Relaxed structures: TaNb3C2N2

Biaxial strain was applied to TaNb3C2N2 in the (001) plane. Positive strain is tensile. The atoms and the rest of the lattice relaxed, so that the only stress is the imposed one.

TaNb3C2N2 (I4/mmm), -0.5% biaxial strain in the (001) plane, relaxed in r2SCAN:
{"group": "I4/mmm", "cell": {"a": 4.417, "c": 8.913}, "sites": [["C", "4e", 0, 0, 0.2471], ["N", "4c", 0, 0.5, 0], ["Nb", "2b", 0, 0, 0.5], ["Nb", "4d", 0, 0.5, 0.25], ["Ta", "2a", 0, 0, 0]]}

TaNb3C2N2 (I4/mmm), -0.5% biaxial strain in the (001) plane, relaxed in PBEsol:
{"group": "I4/mmm", "cell": {"a": 4.388, "c": 8.853}, "sites": [["C", "4e", 0, 0, 0.2478], ["N", "4c", 0, 0.5, 0], ["Nb", "2b", 0, 0, 0.5], ["Nb", "4d", 0, 0.5, 0.25], ["Ta", "2a", 0, 0, 0]]}

TaNb3C2N2 (I4/mmm), -1% biaxial strain in the (001) plane, relaxed in r2SCAN:
{"group": "I4/mmm", "cell": {"a": 4.395, "c": 8.931}, "sites": [["C", "4e", 0, 0, 0.2471], ["N", "4c", 0, 0.5, 0], ["Nb", "2b", 0, 0, 0.5], ["Nb", "4d", 0, 0.5, 0.25], ["Ta", "2a", 0, 0, 0]]}

TaNb3C2N2 (I4/mmm), -1% biaxial strain in the (001) plane, relaxed in PBEsol:
{"group": "I4/mmm", "cell": {"a": 4.366, "c": 8.87}, "sites": [["C", "4e", 0, 0, 0.2477], ["N", "4c", 0, 0.5, 0], ["Nb", "2b", 0, 0, 0.5], ["Nb", "4d", 0, 0.5, 0.25], ["Ta", "2a", 0, 0, 0]]}

TaNb3C2N2 (I4/mmm), -1.5% biaxial strain in the (001) plane, relaxed in r2SCAN:
{"group": "I4/mmm", "cell": {"a": 4.372, "c": 8.948}, "sites": [["C", "4e", 0, 0, 0.247], ["N", "4c", 0, 0.5, 0], ["Nb", "2b", 0, 0, 0.5], ["Nb", "4d", 0, 0.5, 0.25], ["Ta", "2a", 0, 0, 0]]}

TaNb3C2N2 (I4/mmm), -1.5% biaxial strain in the (001) plane, relaxed in PBEsol:
{"group": "I4/mmm", "cell": {"a": 4.344, "c": 8.886}, "sites": [["C", "4e", 0, 0, 0.2477], ["N", "4c", 0, 0.5, 0], ["Nb", "2b", 0, 0, 0.5], ["Nb", "4d", 0, 0.5, 0.25], ["Ta", "2a", 0, 0, 0]]}

TaNb3C2N2 (I4/mmm), -1.5% biaxial strain in the (001) plane, other dimensions held, relaxed in r2SCAN:
{"group": "I4/mmm", "cell": {"a": 4.372, "c": 8.895}, "sites": [["C", "4e", 0, 0, 0.2472], ["N", "4c", 0, 0.5, 0], ["Nb", "2b", 0, 0, 0.5], ["Nb", "4d", 0, 0.5, 0.25], ["Ta", "2a", 0, 0, 0]]}

TaNb3C2N2 (I4/mmm), -1.5% biaxial strain in the (001) plane, other dimensions held, relaxed in PBEsol:
{"group": "I4/mmm", "cell": {"a": 4.344, "c": 8.837}, "sites": [["C", "4e", 0, 0, 0.2478], ["N", "4c", 0, 0.5, 0], ["Nb", "2b", 0, 0, 0.5], ["Nb", "4d", 0, 0.5, 0.25], ["Ta", "2a", 0, 0, 0]]}
